Relaxed structures: Y3C2

In Y3C2, every Y atom was replaced by La or Lu. Each began in the structure of Y3C2, and the atoms and the lattice relaxed within its symmetry.

Y3C2 (P-3m1), relaxed in rev-vdW-DF2 (VASP):
{"group": "P-3m1", "cell": {"a": 3.607, "c": 9.12}, "sites": [["C", "2d", "1/3", "2/3", 0.8265], ["Y", "1a", 0, 0, 0], ["Y", "2d", "1/3", "2/3", 0.2998]]}

Y3C2 (P-3m1), relaxed in r2SCAN+SOC (our DFT code):
{"group": "P-3m1", "cell": {"a": 3.634, "c": 9.305}, "sites": [["C", "2d", "1/3", "2/3", 0.8285], ["Y", "1a", 0, 0, 0], ["Y", "2d", "1/3", "2/3", 0.2934]]}

Y3C2 (P-3m1), relaxed in MS-B86bl (VASP):
{"group": "P-3m1", "cell": {"a": 3.646, "c": 9.315}, "sites": [["C", "2d", "1/3", "2/3", 0.8279], ["Y", "1a", 0, 0, 0], ["Y", "2d", "1/3", "2/3", 0.2937]]}

La3C2 (P-3m1), relaxed in PBEsol (our DFT code):
{"group": "P-3m1", "cell": {"a": 3.754, "c": 9.987}, "sites": [["C", "2d", "1/3", "2/3", 0.8246], ["La", "1a", 0, 0, 0], ["La", "2d", "1/3", "2/3", 0.2997]]}

La3C2 (P-3m1), relaxed in rev-vdW-DF2 (VASP):
{"group": "P-3m1", "cell": {"a": 3.789, "c": 9.977}, "sites": [["C", "2d", "1/3", "2/3", 0.8243], ["La", "1a", 0, 0, 0], ["La", "2d", "1/3", "2/3", 0.3015]]}

La3C2 (P-3m1), relaxed in r2SCAN+SOC (our DFT code):
{"group": "P-3m1", "cell": {"a": 3.823, "c": 10.244}, "sites": [["C", "2d", "1/3", "2/3", 0.8274], ["La", "1a", 0, 0, 0], ["La", "2d", "1/3", "2/3", 0.2939]]}

La3C2 (P-3m1), relaxed in MS-B86bl (VASP):
{"group": "P-3m1", "cell": {"a": 3.816, "c": 10.252}, "sites": [["C", "2d", "1/3", "2/3", 0.8272], ["La", "1a", 0, 0, 0], ["La", "2d", "1/3", "2/3", 0.293]]}

Lu3C2 (P-3m1), relaxed in rev-vdW-DF2 (VASP):
{"group": "P-3m1", "cell": {"a": 3.5, "c": 8.734}, "sites": [["C", "2d", "1/3", "2/3", 0.8256], ["Lu", "1a", 0, 0, 0], ["Lu", "2d", "1/3", "2/3", 0.3022]]}

Lu3C2 (P-3m1), relaxed in MS-B86bl (VASP):
{"group": "P-3m1", "cell": {"a": 3.521, "c": 8.754}, "sites": [["C", "2d", "1/3", "2/3", 0.825], ["Lu", "1a", 0, 0, 0], ["Lu", "2d", "1/3", "2/3", 0.3009]]}

Lu3C2 (P-3m1), held on the lattice of Y3C2, relaxed in r2SCAN (our DFT code):
{"group": "P-3m1", "cell": {"a": 3.634, "c": 9.306}, "sites": [["C", "2d", "1/3", "2/3", 0.8337], ["Lu", "1a", 0, 0, 0], ["Lu", "2d", "1/3", "2/3", 0.2802]]}

Lu3C2 (P-3m1), held on the lattice of Y3C2, relaxed in PBEsol (our DFT code):
{"group": "P-3m1", "cell": {"a": 3.588, "c": 9.139}, "sites": [["C", "2d", "1/3", "2/3", 0.8325], ["Lu", "1a", 0, 0, 0], ["Lu", "2d", "1/3", "2/3", 0.2844]]}

Lu3C2 (P-3m1), held on the lattice of Y3C2, relaxed in rev-vdW-DF2 (VASP):
{"group": "P-3m1", "cell": {"a": 3.607, "c": 9.12}, "sites": [["C", "2d", "1/3", "2/3", 0.8312], ["Lu", "1a", 0, 0, 0], ["Lu", "2d", "1/3", "2/3", 0.2872]]}

Lu3C2 (P-3m1), held on the lattice of Y3C2, relaxed in r2SCAN+SOC (our DFT code):
{"group": "P-3m1", "cell": {"a": 3.634, "c": 9.305}, "sites": [["C", "2d", "1/3", "2/3", 0.8338], ["Lu", "1a", 0, 0, 0], ["Lu", "2d", "1/3", "2/3", 0.2798]]}

Lu3C2 (P-3m1), held on the lattice of Y3C2, relaxed in MS-B86bl (VASP):
{"group": "P-3m1", "cell": {"a": 3.646, "c": 9.314}, "sites": [["C", "2d", "1/3", "2/3", 0.8346], ["Lu", "1a", 0, 0, 0], ["Lu", "2d", "1/3", "2/3", 0.2793]]}
